Relaxed structures: SiGeO4

A uniaxial stress strained SiGeO4 along [001]. Positive strain is tensile. Indices refer to the conventional cell of the ordered crystal (Cmmm). On the tetragonal axes of the simpler crystal in which Si and Ge aren't told apart, [001] is of the type <001>. The atoms and the rest of the lattice relaxed, so that the only stress is the imposed one.

SiGeO4 (Cmmm), -1.5% uniaxial strain along [001], relaxed in PBE (VASP):
{"group": "Cmmm", "cell": {"a": 6.162, "b": 6.23, "c": 2.759}, "sites": [["Ge", "2d", 0, 0, 0.5], ["O", "4g", 0.2025, 0, 0], ["O", "4j", 0, 0.3158, 0.5], ["Si", "2b", 0, 0.5, 0]]}

SiGeO4 (Cmmm), +1.5% uniaxial strain along [001], relaxed in PBE (VASP):
{"group": "Cmmm", "cell": {"a": 6.092, "b": 6.174, "c": 2.843}, "sites": [["Ge", "2d", 0, 0, 0.5], ["O", "4g", 0.2032, 0, 0], ["O", "4j", 0, 0.3148, 0.5], ["Si", "2b", 0, 0.5, 0]]}

SiGeO4 (Cmmm), +3% uniaxial strain along [001], relaxed in PBE (VASP):
{"group": "Cmmm", "cell": {"a": 6.059, "b": 6.148, "c": 2.885}, "sites": [["Ge", "2d", 0, 0, 0.5], ["O", "4g", 0.2036, 0, 0], ["O", "4j", 0, 0.3142, 0.5], ["Si", "2b", 0, 0.5, 0]]}

SiGeO4 (Cmmm), +3% uniaxial strain along [001], other dimensions held, relaxed in PBE (VASP):
{"group": "Cmmm", "cell": {"a": 6.127, "b": 6.202, "c": 2.885}, "sites": [["Ge", "2d", 0, 0, 0.5], ["O", "4g", 0.2029, 0, 0], ["O", "4j", 0, 0.3151, 0.5], ["Si", "2b", 0, 0.5, 0]]}
